Crystal record: Ge6S5Te (C2/m)

This crystal was built from Pb6S5Te (C2/m) by replacing Pb by Ge.

How was it computed?
We optimised the atoms and lattice with plane-wave r2SCAN in our DFT code, keeping the symmetry. We then ran the hybrid HSE06 (VASP) on the result. For comparison we relaxed it with PBEsol (our DFT code).

Computing times, on virtual CPUs of a shared AMD EPYC server
Method | k-points | One run
r2SCAN (our DFT code) | 5×5×4 | 60 s on 1 CPU
r2SCAN (VASP) | 5×5×4 | not given
PBEsol (our DFT code) | 5×5×4 | 44 s on 1 CPU
SCAN (VASP) | 5×5×4 | not given
r2SCAN-L (VASP) | 5×5×4 | not given
M05-2X (VASP) | 3×3×3 | not given
HSE06 (VASP) | 3×3×3 | not given
One run is the wall time to compute the 12-atom cell from scratch, at fixed geometry with those k-points, plus any analysis of its bands, orbitals and charges, which differs between methods. Semilocal runs correct the energies, forces and stresses of HSE06 (VASP) for a coarse k-mesh, and a single run's time leaves them out.

A machine-learned potential finds that this structure, once disturbed, distorts and gains at least 37 meV per atom. Spin-orbit coupling is left out of the properties listed below, though the crystal holds Te. The formation energy's elemental references include the S8 molecule. The HSE06 k-mesh is coarse, which can put its gap about 0.1 eV off.

Where are the atoms?
The crystal is monoclinic (C2/m). Its primitive cell in POSCAR format:
Ge6S5Te
1.0
3.3404 -6.0003 -0.0143
3.3404 6.0003 -0.0143
-2.2802 0 6.4189
S Te Ge
5 1 6
Direct
0.5 0.5 0.5
0.6846 0.3154 0
0.3154 0.6846 0
0.8487 0.1513 0.5
0.1513 0.8487 0.5
0 0 0
0.2426 0.2426 0.7047
0.7574 0.7574 0.2953
0.917 0.5681 0.7593
0.083 0.4319 0.2407
0.4319 0.083 0.2407
0.5681 0.917 0.7593

What is known of its stability?
The polar vibrations of monochalcogenides of Ge, Sn or Pb are sensitive to the pseudopotential, the basis and, with a narrow gap or none, the k-mesh. Under one functional, two programs can differ on them by tens of cm⁻¹, and even on whether the cell is stable, so a difference between methods needn't come from the functional. At 0 K, PBEsol finds it unstable, with imaginary vibration at the zone centre (down to 103i cm⁻¹).

What does the calculation predict?
Band gap (eV): r2SCAN gives 0.07, HSE06 gives 0.30, PBEsol gives 0.00
Formation energy (eV/atom): r2SCAN gives −0.105, PBEsol gives −0.222
Volume per atom (Å³): r2SCAN gives 21.41, PBEsol gives 20.18
Highest TO phonon at Γ (cm⁻¹): PBEsol gives 216

The r2SCAN gap is so narrow that the bands may be crossed or inverted. M05-2X typically makes a semiconductor's gap 2.1 eV too wide. The hybrid M05-2X in the program VASP disagrees on the band gap, giving 2.25 eV. The machine-learned potential SevenNet-0 disagrees on the volume per atom, giving 23.18 Å³.